Relaxed structures: Sn3Si5C2Ge6

In Sn3Si5C2Ge6, one Sn atom in 6 (next to 1 C) was replaced by Al, Ga or In. All runs used one cell of 32 atoms, in which the atoms and the lattice relaxed.

Sn3Si5C2Ge6 (P1), relaxed in PBEsol:
32
Lattice="0.0043 7.7012 0.0019 0.5963 -3.8519 -6.717 -12.549 -1.9323 0.0279" pbc="T T T"
Ge -9.242 -1.928 -6.594
Ge -9.24 1.922 -6.593
Sn -2.608 -1.933 -5.876
Sn -2.606 1.918 -5.875
Ge -0.093 -1.921 -5.635
Ge -0.09 1.93 -5.634
Si -6.01 -3.856 -5.312
Si -6.008 -0.006 -5.311
Ge -3.724 -0.004 -4.64
Ge -3.722 3.847 -4.639
Si -9.202 -1.935 -4.206
Si -9.2 1.916 -4.206
Ge -6.829 -1.931 -4.012
Ge -6.827 1.92 -4.011
Sn 0.054 1.922 -3.077
Sn 0.056 5.773 -3.076
Ge -9.83 -0.01 -2.957
Ge -9.828 3.841 -2.956
Si -2.809 -0.003 -2.444
Si -2.807 3.848 -2.443
C -0.91 -0.002 -2.344
C -0.908 3.849 -2.343
Ge -3.905 1.925 -1.591
Ge -3.902 5.775 -1.59
Si -6.309 1.92 -1.453
Si -6.307 5.771 -1.452
Si -8.767 -0.002 -0.786
Si -8.765 3.848 -0.785
C -6.861 -0.004 -0.579
C -6.858 3.846 -0.578
Sn -12.433 -1.928 -0.333
Sn -12.431 1.923 -0.332

Sn3Si5C2Ge6 (P1), relaxed in HSE06:
32
Lattice="0.0015 7.7119 -0.0015 0.6067 -3.8545 -6.7327 -12.5993 -1.9304 0.0411" pbc="T T T"
Ge -9.31 -1.926 -6.598
Ge -9.309 1.93 -6.598
Sn -2.631 -1.924 -5.901
Sn -2.63 1.932 -5.902
Ge -0.12 -1.931 -5.649
Ge -0.119 1.925 -5.65
Si -6.008 -3.857 -5.293
Si -6.007 -0.002 -5.293
Ge -3.711 0.005 -4.659
Ge -3.711 3.861 -4.66
Si -9.215 -1.929 -4.205
Si -9.214 1.927 -4.206
Ge -6.852 -1.929 -4.014
Ge -6.851 1.927 -4.015
Sn 0.066 1.927 -3.097
Sn 0.067 5.783 -3.098
Ge -9.865 -0.001 -2.958
Ge -9.865 3.855 -2.959
Si -2.81 0.001 -2.474
Si -2.809 3.857 -2.475
C -0.898 0 -2.343
C -0.897 3.856 -2.344
Ge -3.889 1.929 -1.59
Ge -3.888 5.785 -1.591
Si -6.299 1.927 -1.472
Si -6.299 5.783 -1.473
Si -8.82 -0.001 -0.764
Si -8.819 3.855 -0.764
C -6.906 -0.003 -0.558
C -6.905 3.853 -0.559
Sn -12.518 -1.935 -0.302
Sn -12.517 1.921 -0.303

Al substituting for Sn (next to 1 C) in Sn3Si5C2Ge6 (P1), 1 in 6, relaxed in PBEsol:
32
Lattice="-0.0006 7.6248 -0.0127 0.6003 -3.8013 -6.6456 -12.5534 -1.9053 0.0333" pbc="T T T"
Ge -9.417 -1.895 -6.617
Ge -9.311 1.921 -6.557
Sn -2.497 -1.884 -5.799
Sn -2.505 1.897 -5.812
Ge 0.02 -1.655 -5.589
Ge 0.014 1.687 -5.596
Si -5.986 -3.8 -5.225
Si -6.014 0.01 -5.224
Ge -3.723 0.014 -4.612
Ge -3.681 3.827 -4.624
Si -9.238 -1.909 -4.235
Si -9.218 1.912 -4.178
Ge -6.876 -1.901 -3.964
Ge -6.855 1.922 -3.958
Sn 0.062 1.892 -3.031
Sn 0.056 5.733 -3.039
Ge -9.831 -0.015 -2.937
Ge -9.842 3.832 -2.938
Si -2.798 0 -2.413
Si -2.77 3.81 -2.428
C -0.913 0.003 -2.258
C -0.893 3.814 -2.291
Ge -3.901 1.919 -1.561
Ge -3.907 5.715 -1.576
Si -6.308 5.725 -1.46
Si -6.298 1.92 -1.448
Si -8.802 0.018 -0.76
Si -8.809 3.796 -0.765
C -6.886 -0.002 -0.552
C -6.894 3.811 -0.556
Al -12.451 1.91 -0.529
Sn 0.019 0.002 -0.226

Al substituting for Sn (next to 1 C) in Sn3Si5C2Ge6 (P1), 1 in 6, relaxed in r2SCAN:
32
Lattice="-0.0009 7.6557 -0.0155 0.6061 -3.8143 -6.6639 -12.5963 -1.9126 0.0408" pbc="T T T"
Ge -9.462 -1.9 -6.61
Ge -9.335 1.93 -6.556
Sn -2.54 -1.898 -5.819
Sn -2.547 1.911 -5.829
Ge -0.034 -1.706 -5.617
Ge -0.039 1.736 -5.622
Si -5.995 -3.813 -5.223
Si -6.018 0.01 -5.229
Ge -3.723 0.016 -4.628
Ge -3.69 3.846 -4.632
Si -9.232 -1.912 -4.228
Si -9.217 1.922 -4.176
Ge -6.879 -1.905 -3.977
Ge -6.86 1.93 -3.974
Sn 0.076 1.91 -3.058
Sn 0.072 5.748 -3.069
Ge -9.863 3.849 -2.954
Ge -9.855 -0.012 -2.949
Si -2.795 0 -2.426
Si -2.766 3.827 -2.434
C -0.903 0.005 -2.276
C -0.882 3.833 -2.271
Ge -3.898 1.928 -1.571
Ge -3.904 5.743 -1.583
Si -6.3 1.931 -1.47
Si -6.309 5.753 -1.486
Si -8.855 0.023 -0.755
Si -8.86 3.807 -0.762
C -6.936 3.82 -0.552
C -6.929 0.002 -0.544
Al -12.525 1.915 -0.464
Sn -12.561 -1.916 -0.198

Al substituting for Sn (next to 1 C) in Sn3Si5C2Ge6 (P1), 1 in 6, relaxed in HSE06:
32
Lattice="0.0009 7.6271 -0.0002 0.6057 -3.8132 -6.6675 -12.6007 -1.9083 0.0376" pbc="T T T"
Ge -9.456 -1.908 -6.611
Ge -9.339 1.908 -6.552
Sn -2.533 -1.888 -5.81
Sn -2.544 1.894 -5.817
Ge -0.025 -1.7 -5.604
Ge -0.039 1.699 -5.616
Si -6.006 -3.814 -5.246
Si -6.028 -0.006 -5.242
Ge -3.739 0.001 -4.603
Ge -3.703 3.817 -4.618
Si -9.247 -1.91 -4.229
Si -9.229 1.909 -4.172
Ge -6.89 -1.915 -3.985
Ge -6.87 1.909 -3.974
Sn 0.074 1.897 -3.051
Sn 0.074 5.729 -3.042
Ge -9.867 -0.016 -2.939
Ge -9.87 3.828 -2.934
Si -2.787 0.002 -2.405
Si -2.761 3.814 -2.423
C -0.895 0.002 -2.263
C -0.878 3.812 -2.282
Ge -3.898 1.916 -1.558
Ge -3.905 5.712 -1.566
Si -6.311 1.91 -1.461
Si -6.321 5.716 -1.47
Si -8.844 0.019 -0.755
Si -8.846 3.792 -0.753
C -6.92 -0.002 -0.56
C -6.924 3.806 -0.559
Al -12.512 1.903 -0.489
Sn -12.567 -1.908 -0.196

Ga substituting for Sn (next to 1 C) in Sn3Si5C2Ge6 (P1), 1 in 6, relaxed in PBEsol:
32
Lattice="-0.0003 7.618 -0.0155 0.6084 -3.7954 -6.6523 -12.5508 -1.9041 0.0495" pbc="T T T"
Ge -9.405 -1.89 -6.602
Ge -9.295 1.923 -6.552
Sn -2.503 -1.881 -5.799
Sn -2.517 1.891 -5.813
Ge 0.016 -1.661 -5.61
Ge 0.004 1.692 -5.618
Si -5.977 -3.793 -5.22
Si -6.009 0.01 -5.224
Ge -3.722 0.013 -4.598
Ge -3.673 3.827 -4.614
Si -9.232 -1.906 -4.222
Si -9.206 1.912 -4.174
Ge -6.87 -1.897 -3.961
Ge -6.845 1.923 -3.954
Sn 0.063 5.729 -3.057
Sn 0.067 1.892 -3.047
Ge -9.83 -0.012 -2.931
Ge -9.839 3.826 -2.933
Si -2.793 0.001 -2.403
Si -2.759 3.807 -2.416
C -0.906 0.006 -2.263
C -0.872 3.815 -2.307
Ge -3.899 1.92 -1.556
Ge -3.908 5.713 -1.574
Si -6.311 5.722 -1.454
Si -6.297 1.92 -1.438
Si -8.799 0.019 -0.756
Si -8.806 3.794 -0.762
C -6.892 3.801 -0.552
C -6.883 0.006 -0.545
Ga -12.421 1.903 -0.491
Sn -12.522 -1.908 -0.187

Ga substituting for Sn (next to 1 C) in Sn3Si5C2Ge6 (P1), 1 in 6, relaxed in r2SCAN:
32
Lattice="-0.0005 7.6547 -0.017 0.6099 -3.8124 -6.6679 -12.5907 -1.913 0.0491" pbc="T T T"
Ge -9.452 -1.898 -6.596
Ge -9.326 1.931 -6.553
Sn -2.541 -1.897 -5.818
Sn -2.55 1.91 -5.831
Ge -0.034 -1.715 -5.632
Ge -0.041 1.747 -5.64
Si -5.987 -3.811 -5.219
Si -6.012 0.009 -5.228
Ge -3.719 0.016 -4.626
Ge -3.68 3.846 -4.627
Si -9.229 -1.912 -4.216
Si -9.209 1.922 -4.173
Ge -6.875 -1.904 -3.978
Ge -6.854 1.93 -3.973
Sn 0.077 1.914 -3.068
Sn 0.073 5.745 -3.079
Ge -9.862 3.846 -2.95
Ge -9.855 -0.008 -2.944
Si -2.793 0.001 -2.426
Si -2.76 3.827 -2.425
C -0.899 0.007 -2.285
C -0.868 3.835 -2.286
Ge -3.895 1.927 -1.567
Ge -3.901 5.745 -1.582
Si -6.297 1.931 -1.467
Si -6.307 5.754 -1.487
Si -8.853 0.021 -0.752
Si -8.859 3.807 -0.761
C -6.927 0.008 -0.538
C -6.935 3.813 -0.548
Ga -12.495 1.911 -0.425
Sn -12.551 -1.917 -0.203

Ga substituting for Sn (next to 1 C) in Sn3Si5C2Ge6 (P1), 1 in 6, relaxed in HSE06:
32
Lattice="0.0016 7.6237 0 0.6106 -3.8117 -6.6743 -12.5996 -1.9086 0.0473" pbc="T T T"
Ge -9.443 -1.907 -6.6
Ge -9.329 1.907 -6.548
Sn -2.537 -1.887 -5.817
Sn -2.549 1.891 -5.822
Ge -0.028 -1.71 -5.618
Ge -0.042 1.708 -5.628
Si -6.001 -3.812 -5.245
Si -6.026 -0.007 -5.243
Ge -3.737 -0.001 -4.603
Ge -3.696 3.816 -4.614
Si -9.243 -1.91 -4.219
Si -9.222 1.908 -4.169
Ge -6.886 -1.915 -3.982
Ge -6.865 1.908 -3.971
Sn 0.077 1.898 -3.058
Sn 0.077 5.724 -3.05
Ge -9.867 -0.014 -2.934
Ge -9.871 3.824 -2.93
Si -2.785 0.001 -2.406
Si -2.755 3.813 -2.414
C -0.892 0 -2.271
C -0.864 3.81 -2.294
Ge -3.901 1.914 -1.559
Ge -3.908 5.711 -1.566
Si -6.314 1.907 -1.454
Si -6.325 5.713 -1.463
Si -8.842 0.018 -0.751
Si -8.845 3.792 -0.751
C -6.918 0.002 -0.554
C -6.923 3.8 -0.555
Ga -12.483 1.902 -0.45
Sn -12.557 -1.91 -0.201

In substituting for Sn (next to 1 C) in Sn3Si5C2Ge6 (P1), 1 in 6, relaxed in PBEsol:
32
Lattice="0.0022 7.647 -0.0084 0.5945 -3.8159 -6.6986 -12.6254 -1.9155 0.018" pbc="T T T"
Ge -9.283 -1.906 -6.58
Ge -9.372 1.922 -6.596
Sn -2.609 -1.9 -5.862
Sn -2.58 1.897 -5.863
Ge -0.098 -1.743 -5.627
Ge -0.07 1.755 -5.631
Si -6.053 -3.83 -5.287
Si -6.055 0.016 -5.274
Ge -3.757 3.821 -4.668
Ge -3.761 0.012 -4.628
Si -9.244 -1.916 -4.201
Si -9.272 1.913 -4.207
Ge -6.882 -1.911 -3.985
Ge -6.905 1.922 -3.992
Sn 0.041 1.897 -3.083
Sn 0.038 5.751 -3.088
Ge -9.907 -0.006 -2.953
Ge -9.91 3.826 -2.952
Si -2.805 3.824 -2.481
Si -2.82 0.002 -2.428
C -0.934 3.826 -2.443
C -0.924 0.005 -2.286
Ge -3.936 1.929 -1.595
Ge -3.918 5.729 -1.591
Si -6.344 1.927 -1.467
Si -6.319 5.737 -1.455
Si -8.827 -0.011 -0.781
Si -8.827 3.833 -0.777
C -6.913 -0.052 -0.575
C -6.911 3.865 -0.571
In -12.376 1.897 -0.529
Sn -12.595 -1.915 -0.243

In substituting for Sn (next to 1 C) in Sn3Si5C2Ge6 (P1), 1 in 6, relaxed in r2SCAN:
32
Lattice="0.0015 7.6753 -0.0197 0.6038 -3.8202 -6.7191 -12.6689 -1.9214 0.0338" pbc="T T T"
Ge -9.35 -1.902 -6.591
Ge -9.394 1.937 -6.6
Sn -2.631 -1.909 -5.878
Sn -2.612 1.92 -5.882
Ge -0.11 1.83 -5.651
Ge -0.126 -1.795 -5.646
Si -6.055 -3.831 -5.279
Si -6.048 0.018 -5.275
Ge -3.748 0.02 -4.656
Ge -3.759 3.852 -4.69
Si -9.249 -1.916 -4.206
Si -9.272 1.924 -4.207
Ge -6.895 -1.908 -3.998
Ge -6.91 1.935 -4.018
Sn 0.054 1.921 -3.104
Sn 0.053 5.759 -3.123
Ge -9.929 -0.003 -2.965
Ge -9.93 3.848 -2.972
Si -2.81 3.841 -2.499
Si -2.818 0.001 -2.449
C -0.933 3.849 -2.432
C -0.913 0.009 -2.31
Ge -3.918 1.939 -1.597
Ge -3.909 5.759 -1.598
Si -6.327 1.945 -1.504
Si -6.315 5.77 -1.494
Si -8.884 -0.002 -0.768
Si -8.881 3.837 -0.773
C -6.963 -0.041 -0.556
C -6.956 3.862 -0.562
In -12.485 1.905 -0.446
Sn -12.624 -1.926 -0.243

In substituting for Sn (next to 1 C) in Sn3Si5C2Ge6 (P1), 1 in 6, relaxed in HSE06:
32
Lattice="0.0017 7.6471 -0.0005 0.6019 -3.8229 -6.7203 -12.6747 -1.9147 0.0251" pbc="T T T"
Ge -9.348 -1.912 -6.591
Ge -9.396 1.914 -6.593
Sn -2.63 -1.9 -5.871
Sn -2.616 1.905 -5.878
Ge -0.128 -1.795 -5.628
Ge -0.118 1.792 -5.64
Si -6.068 -3.833 -5.3
Si -6.064 0.003 -5.289
Ge -3.773 3.82 -4.673
Ge -3.766 0.01 -4.636
Si -9.262 -1.914 -4.208
Si -9.285 1.912 -4.202
Ge -6.906 -1.918 -4.002
Ge -6.922 1.912 -4.012
Sn 0.051 1.905 -3.095
Sn 0.054 5.738 -3.086
Ge -9.944 -0.007 -2.957
Ge -9.938 3.829 -2.951
Si -2.802 3.822 -2.483
Si -2.809 0.001 -2.432
C -0.925 3.82 -2.424
C -0.907 0.001 -2.298
Ge -3.926 1.922 -1.589
Ge -3.919 5.725 -1.592
Si -6.348 1.912 -1.487
Si -6.333 5.731 -1.476
Si -8.872 -0.002 -0.772
Si -8.869 3.825 -0.766
C -6.951 -0.036 -0.576
C -6.946 3.851 -0.571
In -12.471 1.902 -0.466
Sn -12.624 -1.912 -0.253
